Relaxed structures: SrPbTi2O6

In SrPbTi2O6, a fraction x of the Sr atoms was replaced by Ca. Every composition used one cell of 20 atoms with 2 of these sites, and the atoms and the lattice relaxed.

SrCaPb2Ti4O12 (I4/mmm), unstable to distortion according to a learned potential, relaxed in PBE:
{"group": "I4/mmm", "cell": {"a": 5.568, "c": 15.762}, "sites": [["Ca", "2a", 0, 0, 0], ["O", "4c", 0, 0.5, 0], ["O", "4d", 0, 0.5, 0.25], ["O", "16m", 0.2479, 0.2479, 0.1208], ["Pb", "4e", 0, 0, 0.2466], ["Sr", "2b", 0, 0, 0.5], ["Ti", "8g", 0, 0.5, 0.1231]]}
